Relaxed structures: Co2HfSi2

Superlattices of Co2HfSi2 and Co2HfGe2 were built with (001) interfaces. Each has n planes of Si and then n of Ge, and n was varied. Each stands free: its atoms and lattice relaxed, so the two kinds of layer share one in-plane lattice. The two pure crystals are given unstrained, in the same structure.

Co2HfSi2 (I4/mmm), relaxed in r2SCAN (VASP):
{"group": "I4/mmm", "cell": {"a": 3.698, "c": 9.541}, "sites": [["Co", "4d", 0, 0.5, 0.25], ["Hf", "2a", 0, 0, 0], ["Si", "4e", 0, 0, 0.3784]]}

Co2HfSi2 (I4/mmm), relaxed in BEEF-vdW (VASP):
{"group": "I4/mmm", "cell": {"a": 3.727, "c": 9.613}, "sites": [["Co", "4d", 0, 0.5, 0.25], ["Hf", "2a", 0, 0, 0], ["Si", "4e", 0, 0, 0.3796]]}

Co2HfSiGe (I4mm), 1 + 1 superlattice, relaxed in PBEsol (VASP):
{"group": "I4mm", "cell": {"a": 3.722, "c": 9.723}, "sites": [["Co", "4b", 0, 0.5, 0.2442], ["Ge", "2a", 0, 0, 0.3821], ["Hf", "2a", 0, 0, 0.0056], ["Si", "2a", 0, 0, 0.6239]]}

Co2HfSiGe (I4mm), 1 + 1 superlattice, relaxed in BEEF-vdW (VASP):
{"group": "I4mm", "cell": {"a": 3.765, "c": 9.846}, "sites": [["Co", "4b", 0, 0.5, 0.2438], ["Ge", "2a", 0, 0, 0.3828], ["Hf", "2a", 0, 0, 0.0062], ["Si", "2a", 0, 0, 0.6233]]}

Co2HfSiGe (P4/mmm), 2 + 2 superlattice, relaxed in PBEsol (VASP):
{"group": "P4/mmm", "cell": {"a": 3.724, "c": 9.722}, "sites": [["Co", "4i", 0, 0.5, 0.2413], ["Ge", "2g", 0, 0, 0.3767], ["Hf", "1a", 0, 0, 0], ["Hf", "1d", 0.5, 0.5, 0.5], ["Si", "2h", 0.5, 0.5, 0.1189]]}

Co2HfSiGe (P4/mmm), 2 + 2 superlattice, relaxed in BEEF-vdW (VASP):
{"group": "P4/mmm", "cell": {"a": 3.767, "c": 9.847}, "sites": [["Co", "4i", 0, 0.5, 0.2401], ["Ge", "2g", 0, 0, 0.3769], ["Hf", "1a", 0, 0, 0], ["Hf", "1d", 0.5, 0.5, 0.5], ["Si", "2h", 0.5, 0.5, 0.1176]]}

Co2HfSiGe (I4mm), 3 + 3 superlattice, relaxed in r2SCAN (VASP):
{"group": "I4mm", "cell": {"a": 3.733, "c": 29.234}, "sites": [["Co", "4b", 0, 0.5, 0.0823], ["Co", "4b", 0, 0.5, 0.2488], ["Co", "4b", 0, 0.5, 0.4209], ["Ge", "2a", 0, 0, 0.2038], ["Ge", "2a", 0, 0, 0.7931], ["Ge", "2a", 0, 0, 0.8757], ["Hf", "2a", 0, 0, 0.0012], ["Hf", "2a", 0, 0, 0.3342], ["Hf", "2a", 0, 0, 0.6625], ["Si", "2a", 0, 0, 0.123], ["Si", "2a", 0, 0, 0.4616], ["Si", "2a", 0, 0, 0.5408]]}

Co2HfSiGe (I4mm), 3 + 3 superlattice, relaxed in PBEsol (VASP):
{"group": "I4mm", "cell": {"a": 3.723, "c": 29.167}, "sites": [["Co", "4b", 0, 0.5, 0.0824], ["Co", "4b", 0, 0.5, 0.2488], ["Co", "4b", 0, 0.5, 0.4208], ["Ge", "2a", 0, 0, 0.2037], ["Ge", "2a", 0, 0, 0.7933], ["Ge", "2a", 0, 0, 0.8756], ["Hf", "2a", 0, 0, 0.0012], ["Hf", "2a", 0, 0, 0.3342], ["Hf", "2a", 0, 0, 0.6627], ["Si", "2a", 0, 0, 0.1231], ["Si", "2a", 0, 0, 0.4616], ["Si", "2a", 0, 0, 0.5408]]}

Co2HfSiGe (I4mm), 3 + 3 superlattice, relaxed in BEEF-vdW (VASP):
{"group": "I4mm", "cell": {"a": 3.766, "c": 29.539}, "sites": [["Co", "4b", 0, 0.5, 0.0822], ["Co", "4b", 0, 0.5, 0.2486], ["Co", "4b", 0, 0.5, 0.4213], ["Ge", "2a", 0, 0, 0.2032], ["Ge", "2a", 0, 0, 0.7934], ["Ge", "2a", 0, 0, 0.8757], ["Hf", "2a", 0, 0, 0.0014], ["Hf", "2a", 0, 0, 0.3345], ["Hf", "2a", 0, 0, 0.6621], ["Si", "2a", 0, 0, 0.123], ["Si", "2a", 0, 0, 0.4622], ["Si", "2a", 0, 0, 0.5405]]}

Co2HfGe2 (I4/mmm), relaxed in PBEsol (VASP):
{"group": "I4/mmm", "cell": {"a": 3.76, "c": 9.902}, "sites": [["Co", "4d", 0, 0.5, 0.25], ["Ge", "4e", 0, 0, 0.3792], ["Hf", "2a", 0, 0, 0]]}

Co2HfGe2 (I4/mmm), relaxed in BEEF-vdW (VASP):
{"group": "I4/mmm", "cell": {"a": 3.81, "c": 10.047}, "sites": [["Co", "4d", 0, 0.5, 0.25], ["Ge", "4e", 0, 0, 0.3796], ["Hf", "2a", 0, 0, 0]]}
